Relaxed structures: Cu2InGaSe4

In Cu2InGaSe4, one Ga atom in 4 was replaced by Si or Hg. All runs used one cell of 32 atoms, in which the atoms and the lattice relaxed.

Hg substituting for Ga in Cu2InGaSe4 (I-4), 1 in 4, relaxed in PBE (VASP):
{"group": "I-4", "cell": {"a": 8.17, "c": 23.4}, "sites": [["Cu", "4e", 0, 0, 0.2546], ["Cu", "4f", 0, 0.5, 0.0012], ["Cu", "8g", 0.2435, 0.2453, 0.1271], ["Ga", "2a", 0, 0, 0], ["Ga", "2c", 0, 0.5, 0.25], ["Ga", "2d", 0, 0.5, 0.75], ["Hg", "2b", 0, 0, 0.5], ["In", "8g", 0.2448, 0.7488, 0.1253], ["Se", "8g", 0.0148, 0.242, 0.1936], ["Se", "8g", 0.0152, 0.7474, 0.9404], ["Se", "8g", 0.0156, 0.2511, 0.6887], ["Se", "8g", 0.0201, 0.7312, 0.435]]}
